Crystal record: CsNa2P (Pmmn)

The starting structure is a calculated one from the Alexandria database (agm002293806).

HSE06: hybrid DFT (our DFT code), gave the structure
r2SCAN: meta-GGA DFT (our DFT code), relaxed for itself
PET-OMAD-S: machine-learned potential, relaxed for itself
r2SCAN+D3(BJ): meta-GGA DFT (GPAW), at the HSE06 geometry

Computing times, on virtual CPUs of a shared AMD EPYC server
Method | k-points | One run
HSE06 (our DFT code) | 5×4×3 | 54 s on 2 CPUs
HSE06 (VASP) | 3×3×2 | not given
r2SCAN (our DFT code) | 5×4×3 | 42 s on 1 CPU
r2SCAN+D3(BJ) (GPAW) | 5×4×3 | not given
TASK (VASP) | 5×4×3 | not given
r2SCAN0 (our DFT code) | 3×3×2 | 72 s on 1 CPU
PET-OMAD-S | n/a | under 1 s on 1 CPU
One run is the wall time to compute the 8-atom cell from scratch, at fixed geometry with those k-points, plus any analysis of its bands, orbitals and charges, which differs between methods. Semilocal runs correct the energies, forces and stresses of HSE06 (VASP) and r2SCAN0 (our DFT code) for a coarse k-mesh, and a single run's time leaves them out.

The formation energy's elemental references include orthorhombic P.

{"space_group": "Pmmn (No. 59, origin choice 1)", "abc_angstrom": [4.978, 6.965, 7.382], "angles": [90, 90, 90], "sites": [["Na", "4e", 0, 0.2124, 0.6018], ["P", "2b", 0, 0.5, 0.3145], ["Cs", "2a", 0, 0, 0.0712]]}

Property | Method and value
Band gap (eV) | HSE06 gives 0.93, r2SCAN gives 0.74, r2SCAN+D3(BJ) gives 0.74
Formation energy (eV/atom) | HSE06 gives −0.323, r2SCAN gives −0.414, PET-OMAD-S gives −0.285
Volume per atom (Å³) | HSE06 gives 31.99, r2SCAN gives 31.96, PET-OMAD-S gives 30.92
Bulk modulus (GPa) | PET-OMAD-S gives 15
Harmonic-mean electron mass (m_e) | r2SCAN gives 0.175
Harmonic-mean hole mass (m_e) | r2SCAN gives 1.25

In HSE06 the gap is indirect; the valence edge is mainly P p; the conduction edge is mainly P s, Na s and Cs s. TASK in the program VASP disagrees on the band gap, giving 2.23 eV. r2SCAN0 typically makes a semiconductor's gap 0.7 eV too wide. The hybrid r2SCAN0 in our DFT code disagrees on the band gap, giving 1.82 eV.

At 0 K, HSE06 finds no imaginary vibration at the zone centre.